Relaxed structures: Na2Pd3Se4

In Na2Pd3Se4, a fraction x of the Pd atoms was replaced by Ni. Every composition used one cell of 9 atoms with 3 of these sites, and the atoms and the lattice relaxed.

Na2Pd3Se4 (Fmmm), relaxed in r2SCAN (our DFT code):
{"group": "Fmmm", "cell": {"a": 5.889, "b": 11.556, "c": 12.156}, "sites": [["Na", "8i", 0, 0, 0.3533], ["Pd", "4a", 0, 0, 0], ["Pd", "8e", 0.25, 0.25, 0], ["Se", "16m", 0, 0.156, 0.1371]]}

Na2Pd3Se4 (Fmmm), relaxed in vdW-DF3-opt2 (Quantum ESPRESSO):
{"group": "Fmmm", "cell": {"a": 5.853, "b": 11.54, "c": 11.9}, "sites": [["Na", "8i", 0, 0, 0.3584], ["Pd", "4a", 0, 0, 0], ["Pd", "8e", 0.25, 0.25, 0], ["Se", "16m", 0, 0.1561, 0.1419]]}

Na2Pd3Se4 (Fmmm), relaxed in r2SCAN+rVV10 (our DFT code):
{"group": "Fmmm", "cell": {"a": 5.814, "b": 11.524, "c": 11.964}, "sites": [["Na", "8i", 0, 0, 0.3546], ["Pd", "4a", 0, 0, 0], ["Pd", "8e", 0.25, 0.25, 0], ["Se", "16m", 0, 0.1554, 0.1399]]}

Na2Pd3Se4 (Fmmm), relaxed in PBE0 (VASP):
{"group": "Fmmm", "cell": {"a": 5.993, "b": 11.436, "c": 12.21}, "sites": [["Na", "8i", 0, 0, 0.3513], ["Pd", "4a", 0, 0, 0], ["Pd", "8e", 0.25, 0.25, 0], ["Se", "16m", 0, 0.158, 0.1346]]}

Na2NiPd2Se4 (Fmmm), relaxed in PBEsol (our DFT code):
{"group": "Fmmm", "cell": {"a": 6.004, "b": 10.804, "c": 11.907}, "sites": [["Na", "8i", 0, 0, 0.3594], ["Ni", "4a", 0, 0, 0], ["Pd", "8e", 0.25, 0.25, 0], ["Se", "16m", 0, 0.1522, 0.1357]]}

Na2NiPd2Se4 (Fmmm), relaxed in vdW-DF3-opt2 (Quantum ESPRESSO):
{"group": "Fmmm", "cell": {"a": 5.961, "b": 11.066, "c": 11.849}, "sites": [["Na", "8i", 0, 0, 0.3598], ["Ni", "4a", 0, 0, 0], ["Pd", "8e", 0.25, 0.25, 0], ["Se", "16m", 0, 0.1497, 0.1377]]}

Na2NiPd2Se4 (Fmmm), relaxed in r2SCAN+rVV10 (our DFT code):
{"group": "Fmmm", "cell": {"a": 5.9, "b": 11.106, "c": 11.891}, "sites": [["Na", "8i", 0, 0, 0.356], ["Ni", "4a", 0, 0, 0], ["Pd", "8e", 0.25, 0.25, 0], ["Se", "16m", 0, 0.149, 0.136]]}

Na2NiPd2Se4 (Fmmm), relaxed in PBE0 (VASP):
{"group": "Fmmm", "cell": {"a": 6.122, "b": 10.892, "c": 12.249}, "sites": [["Na", "8i", 0, 0, 0.3509], ["Ni", "4a", 0, 0, 0], ["Pd", "8e", 0.25, 0.25, 0], ["Se", "16m", 0, 0.1534, 0.1305]]}

Na2NiPd2Se4 (Fmmm), relaxed in HSE06 (VASP):
{"group": "Fmmm", "cell": {"a": 6.126, "b": 10.894, "c": 12.261}, "sites": [["Na", "8i", 0, 0, 0.3508], ["Ni", "4a", 0, 0, 0], ["Pd", "8e", 0.25, 0.25, 0], ["Se", "16m", 0, 0.1534, 0.1304]]}

Na2Ni2PdSe4 (C2/m), relaxed in PBEsol (our DFT code):
{"group": "C2/m", "cell": {"a": 5.827, "b": 11.857, "c": 5.791, "beta": 112.76}, "sites": [["Na", "4g", 0, 0.3589, 0], ["Ni", "2a", 0, 0, 0], ["Ni", "2c", 0, 0, 0.5], ["Pd", "2d", 0, 0.5, 0.5], ["Se", "8j", 0.157, 0.1332, 0.3102]]}

Na2Ni2PdSe4 (C2/m), relaxed in r2SCAN+rVV10 (our DFT code):
{"group": "C2/m", "cell": {"a": 5.791, "b": 11.875, "c": 5.796, "beta": 110.69}, "sites": [["Na", "4g", 0, 0.3546, 0], ["Ni", "2a", 0, 0, 0], ["Ni", "2c", 0, 0, 0.5], ["Pd", "2d", 0, 0.5, 0.5], ["Se", "8j", 0.1607, 0.133, 0.305]]}

Na2Ni2PdSe4 (C2/m), relaxed in HSE06 (VASP):
{"group": "C2/m", "cell": {"a": 6.108, "b": 12.363, "c": 5.572, "beta": 110.52}, "sites": [["Na", "4g", 0, 0.3469, 0], ["Ni", "2a", 0, 0, 0], ["Ni", "2c", 0, 0, 0.5], ["Pd", "2d", 0, 0.5, 0.5], ["Se", "8j", 0.1746, 0.1266, 0.3147]]}

Na2Ni3Se4 (Fmmm), relaxed in PBEsol (our DFT code):
{"group": "Fmmm", "cell": {"a": 5.57, "b": 10.647, "c": 11.847}, "sites": [["Na", "8i", 0, 0, 0.3604], ["Ni", "4a", 0, 0, 0], ["Ni", "8e", 0.25, 0.25, 0], ["Se", "16m", 0, 0.1582, 0.1314]]}

Na2Ni3Se4 (Fmmm), relaxed in r2SCAN+rVV10 (our DFT code):
{"group": "Fmmm", "cell": {"a": 5.48, "b": 10.912, "c": 11.892}, "sites": [["Na", "8i", 0, 0, 0.3563], ["Ni", "4a", 0, 0, 0], ["Ni", "8e", 0.25, 0.25, 0], ["Se", "16m", 0, 0.155, 0.131]]}

Na2Ni3Se4 (Fmmm), relaxed in PBE0 (VASP):
{"group": "Fmmm", "cell": {"a": 5.598, "b": 10.864, "c": 12.238}, "sites": [["Na", "8i", 0, 0, 0.352], ["Ni", "4a", 0, 0, 0], ["Ni", "8e", 0.25, 0.25, 0], ["Se", "16m", 0, 0.1565, 0.1267]]}

Na2Ni3Se4 (Fmmm), relaxed in HSE06 (VASP):
{"group": "Fmmm", "cell": {"a": 5.603, "b": 10.866, "c": 12.249}, "sites": [["Na", "8i", 0, 0, 0.3521], ["Ni", "4a", 0, 0, 0], ["Ni", "8e", 0.25, 0.25, 0], ["Se", "16m", 0, 0.1566, 0.1266]]}
